Cu4Pb2SeSTe4 (Cm)

Cu4Pb2SeSTe4 was modelled from Cu2GeSeTe2 (Imm2) by replacing 50% of the Se by S in an ordered pattern, then replacing Ge by Pb.

We optimised the atoms and lattice with plane-wave r2SCAN in our DFT code, keeping the symmetry. For comparison we relaxed it with the hybrid HSE06 (our DFT code), PBEsol (our DFT code) and the machine-learned potential PET-OMAD-S.

Computing times, on virtual CPUs of a shared AMD EPYC server
Method | k-points | One run
r2SCAN (our DFT code) | 5×5×5 | 2.6 min on 2 CPUs
r2SCAN (VASP) | 5×5×5 | not given
PBEsol (our DFT code) | 5×5×5 | 3.5 min on 1 CPU
MS2 (VASP) | 5×5×5 | not given
MS-B86bl (VASP) | 5×5×5 | not given
HSE06 (our DFT code) | 5×5×5 | 4.5 min on 8 CPUs
PET-OMAD-S | n/a | under 1 s on 1 CPU
One run is the wall time to compute the 12-atom cell from scratch, at fixed geometry with those k-points, plus any analysis of its bands, orbitals and charges, which differs between methods.

The formation energy's elemental references include the S8 molecule. HSE06 tends to make a metal's bands too wide and its moments too large, so a GGA is often nearer to measurement. The density of states is a broadened average over interpolated bands, and can be 20% or more from the value at the Fermi level itself.

data_Cu4Pb2SeSTe4
_symmetry_space_group_name_H-M 'Cm'
_symmetry_Int_Tables_number 8
_cell_length_a 7.312
_cell_length_b 12.942
_cell_length_c 7.311
_cell_angle_alpha 90
_cell_angle_beta 108
_cell_angle_gamma 90
loop_
_atom_site_label
_atom_site_fract_x
_atom_site_fract_y
_atom_site_fract_z
Cu1 0.494 0.1546 0.0072
Cu2 0.4979 0.3354 0.5004
Pb1 0.0159 0 0.9962
Pb2 0.5038 0 0.4851
S1 0.4088 0 0.0967
Se1 0.9047 0 0.5912
Te1 0.3628 0.1832 0.6405
Te2 0.3604 0.3136 0.1355

At 0 K, PET-OMAD-S finds no imaginary vibration at the zone centre.

Formation energy (eV/atom): r2SCAN gives −0.202, HSE06 gives −0.207, PBEsol gives −0.103, PET-OMAD-S gives −0.094
Volume per atom (Å³): r2SCAN gives 27.42, HSE06 gives 27.39, PBEsol gives 26.65, PET-OMAD-S gives 26.86
Bulk modulus (GPa): PET-OMAD-S gives 50
Density of states within 0.4 eV of E_F (states/eV per atom): r2SCAN gives 0.54, HSE06 gives 0.23, PBEsol gives 0.54

It has no band gap in r2SCAN. It has none in HSE06 either.